Relaxed structures: ZnS

Biaxial strain was applied to ZnS in the (11-20) plane. Positive strain is tensile. The atoms and the rest of the lattice relaxed, so that the only stress is the imposed one.

ZnS (P63mc), -2.4% biaxial strain in the (11-20) plane, relaxed in HSE06 (VASP):
{"group": "Cmc2_1", "cell": {"a": 3.915, "b": 6.48, "c": 24.46}, "sites": [["S", "4a", 0, 0.0017, 0.4057], ["S", "4a", 0, 0.3111, 0.1555], ["S", "4a", 0, 0.3418, 0.7808], ["S", "4a", 0, 0.3449, 0.5306], ["Zn", "4a", 0, 0.0052, 0.5005], ["Zn", "4a", 0, 0.3186, 0.2505], ["Zn", "4a", 0, 0.3379, 0.8756], ["Zn", "4a", 0, 0.3493, 0.6254]]}

ZnS (P63mc), -2.4% biaxial strain in the (11-20) plane, relaxed in PBEsol (VASP):
{"group": "Cmc2_1", "cell": {"a": 3.872, "b": 6.403, "c": 24.179}, "sites": [["S", "4a", 0, 0.0005, 0.4057], ["S", "4a", 0, 0.3099, 0.1555], ["S", "4a", 0, 0.3426, 0.7808], ["S", "4a", 0, 0.3448, 0.5306], ["Zn", "4a", 0, 0.0048, 0.5006], ["Zn", "4a", 0, 0.3175, 0.2506], ["Zn", "4a", 0, 0.3397, 0.8756], ["Zn", "4a", 0, 0.35, 0.6254]]}

ZnS (P63mc), -2.4% biaxial strain in the (11-20) plane, relaxed in r2SCAN (VASP):
{"group": "Cmc2_1", "cell": {"a": 3.889, "b": 6.439, "c": 24.302}, "sites": [["S", "4a", 0, 0.0029, 0.4058], ["S", "4a", 0, 0.3113, 0.1555], ["S", "4a", 0, 0.3438, 0.7809], ["S", "4a", 0, 0.3462, 0.5306], ["Zn", "4a", 0, 0.0066, 0.5006], ["Zn", "4a", 0, 0.3161, 0.2505], ["Zn", "4a", 0, 0.3366, 0.8757], ["Zn", "4a", 0, 0.3486, 0.6253]]}

ZnS (P63mc), -1.2% biaxial strain in the (11-20) plane, relaxed in HSE06 (VASP):
{"group": "Cmc2_1", "cell": {"a": 3.873, "b": 6.559, "c": 24.761}, "sites": [["S", "4a", 0, 0.0011, 0.406], ["S", "4a", 0, 0.3227, 0.1558], ["S", "4a", 0, 0.3376, 0.7811], ["S", "4a", 0, 0.3387, 0.5309], ["Zn", "4a", 0, 0.0023, 0.5002], ["Zn", "4a", 0, 0.3261, 0.2502], ["Zn", "4a", 0, 0.3352, 0.8753], ["Zn", "4a", 0, 0.341, 0.6252]]}

ZnS (P63mc), -1.2% biaxial strain in the (11-20) plane, relaxed in PBEsol (VASP):
{"group": "Cmc2_1", "cell": {"a": 3.829, "b": 6.482, "c": 24.476}, "sites": [["S", "4a", 0, 0.0012, 0.406], ["S", "4a", 0, 0.322, 0.1558], ["S", "4a", 0, 0.3375, 0.7811], ["S", "4a", 0, 0.3394, 0.5309], ["Zn", "4a", 0, 0.0028, 0.5002], ["Zn", "4a", 0, 0.326, 0.2502], ["Zn", "4a", 0, 0.3354, 0.8754], ["Zn", "4a", 0, 0.3415, 0.6251]]}

ZnS (P63mc), -1.2% biaxial strain in the (11-20) plane, relaxed in r2SCAN (VASP):
{"group": "Cmc2_1", "cell": {"a": 3.846, "b": 6.518, "c": 24.601}, "sites": [["S", "4a", 0, 0.0001, 0.4061], ["S", "4a", 0, 0.3228, 0.1558], ["S", "4a", 0, 0.336, 0.5309], ["S", "4a", 0, 0.3361, 0.7812], ["Zn", "4a", 0, 0.0008, 0.0003], ["Zn", "4a", 0, 0.328, 0.2502], ["Zn", "4a", 0, 0.3362, 0.8754], ["Zn", "4a", 0, 0.3413, 0.625]]}

ZnS (P63mc), +1.2% biaxial strain in the (11-20) plane, relaxed in HSE06 (VASP):
{"group": "Cmc2_1", "cell": {"a": 3.8, "b": 6.719, "c": 25.363}, "sites": [["S", "4a", 0, 0.0006, 0.4065], ["S", "4a", 0, 0.329, 0.0314], ["S", "4a", 0, 0.33, 0.2815], ["S", "4a", 0, 0.3419, 0.6563], ["Zn", "4a", 0, 0.0017, 0.4998], ["Zn", "4a", 0, 0.3272, 0.1247], ["Zn", "4a", 0, 0.3313, 0.3748], ["Zn", "4a", 0, 0.3392, 0.7497]]}

ZnS (P63mc), +1.2% biaxial strain in the (11-20) plane, relaxed in PBEsol (VASP):
{"group": "Cmc2_1", "cell": {"a": 3.751, "b": 6.639, "c": 25.071}, "sites": [["S", "4a", 0, 0.001, 0.4065], ["S", "4a", 0, 0.3297, 0.0315], ["S", "4a", 0, 0.3312, 0.2816], ["S", "4a", 0, 0.3403, 0.6564], ["Zn", "4a", 0, 0.0009, 0.4997], ["Zn", "4a", 0, 0.3293, 0.1246], ["Zn", "4a", 0, 0.3317, 0.3748], ["Zn", "4a", 0, 0.3383, 0.7497]]}

ZnS (P63mc), +1.2% biaxial strain in the (11-20) plane, relaxed in r2SCAN (VASP):
{"group": "Cmc2_1", "cell": {"a": 3.772, "b": 6.677, "c": 25.198}, "sites": [["S", "4a", 0, 0.0009, 0.4065], ["S", "4a", 0, 0.3297, 0.0315], ["S", "4a", 0, 0.3304, 0.2816], ["S", "4a", 0, 0.3419, 0.6563], ["Zn", "4a", 0, 0.0007, 0.4997], ["Zn", "4a", 0, 0.3274, 0.1246], ["Zn", "4a", 0, 0.3316, 0.3748], ["Zn", "4a", 0, 0.3389, 0.7497]]}

ZnS (P63mc), +2.4% biaxial strain in the (11-20) plane, relaxed in HSE06 (VASP):
{"group": "Cmc2_1", "cell": {"a": 3.769, "b": 6.798, "c": 25.663}, "sites": [["S", "4a", 0, 0.0001, 0.4066], ["S", "4a", 0, 0.3261, 0.0316], ["S", "4a", 0, 0.327, 0.2817], ["S", "4a", 0, 0.3482, 0.6565], ["Zn", "4a", 0, 0.0023, 0.4996], ["Zn", "4a", 0, 0.3234, 0.1246], ["Zn", "4a", 0, 0.3286, 0.3746], ["Zn", "4a", 0, 0.3445, 0.7496]]}

ZnS (P63mc), +2.4% biaxial strain in the (11-20) plane, relaxed in PBEsol (VASP):
{"group": "Cmc2_1", "cell": {"a": 3.719, "b": 6.718, "c": 25.368}, "sites": [["S", "4a", 0, 0.0015, 0.4067], ["S", "4a", 0, 0.3249, 0.0317], ["S", "4a", 0, 0.328, 0.2818], ["S", "4a", 0, 0.3489, 0.6566], ["Zn", "4a", 0, 0.0031, 0.4995], ["Zn", "4a", 0, 0.323, 0.1244], ["Zn", "4a", 0, 0.3295, 0.3746], ["Zn", "4a", 0, 0.3439, 0.7495]]}

ZnS (P63mc), +2.4% biaxial strain in the (11-20) plane, relaxed in r2SCAN (VASP):
{"group": "Cmc2_1", "cell": {"a": 3.74, "b": 6.756, "c": 25.497}, "sites": [["S", "4a", 0, 0.0007, 0.4067], ["S", "4a", 0, 0.3245, 0.0316], ["S", "4a", 0, 0.327, 0.2818], ["S", "4a", 0, 0.3495, 0.6566], ["Zn", "4a", 0, 0.0037, 0.4995], ["Zn", "4a", 0, 0.3223, 0.1245], ["Zn", "4a", 0, 0.3287, 0.3746], ["Zn", "4a", 0, 0.3447, 0.7496]]}

ZnS (P63mc), +2.4% biaxial strain in the (11-20) plane, other dimensions held, relaxed in HSE06 (VASP):
{"group": "Cmc2_1", "cell": {"a": 3.833, "b": 6.798, "c": 25.663}, "sites": [["S", "4a", 0, 0.0003, 0.9065], ["S", "4a", 0, 0.3291, 0.0314], ["S", "4a", 0, 0.3294, 0.2815], ["S", "4a", 0, 0.3426, 0.6563], ["Zn", "4a", 0, 0.0014, 0.4998], ["Zn", "4a", 0, 0.3267, 0.1247], ["Zn", "4a", 0, 0.3302, 0.3748], ["Zn", "4a", 0, 0.3399, 0.7498]]}

ZnS (P63mc), +2.4% biaxial strain in the (11-20) plane, other dimensions held, relaxed in PBEsol (VASP):
{"group": "Cmc2_1", "cell": {"a": 3.788, "b": 6.718, "c": 25.368}, "sites": [["S", "4a", 0, 0.001, 0.4065], ["S", "4a", 0, 0.3287, 0.0314], ["S", "4a", 0, 0.3304, 0.2816], ["S", "4a", 0, 0.3423, 0.6564], ["Zn", "4a", 0, 0.0017, 0.4997], ["Zn", "4a", 0, 0.3272, 0.1246], ["Zn", "4a", 0, 0.3315, 0.3748], ["Zn", "4a", 0, 0.339, 0.7497]]}

ZnS (P63mc), +2.4% biaxial strain in the (11-20) plane, other dimensions held, relaxed in r2SCAN (VASP):
{"group": "Cmc2_1", "cell": {"a": 3.809, "b": 6.756, "c": 25.497}, "sites": [["S", "4a", 0, 0.0024, 0.4065], ["S", "4a", 0, 0.3274, 0.0315], ["S", "4a", 0, 0.3302, 0.2816], ["S", "4a", 0, 0.3419, 0.6564], ["Zn", "4a", 0, 0.0034, 0.4997], ["Zn", "4a", 0, 0.3276, 0.1247], ["Zn", "4a", 0, 0.3331, 0.3748], ["Zn", "4a", 0, 0.3395, 0.7497]]}
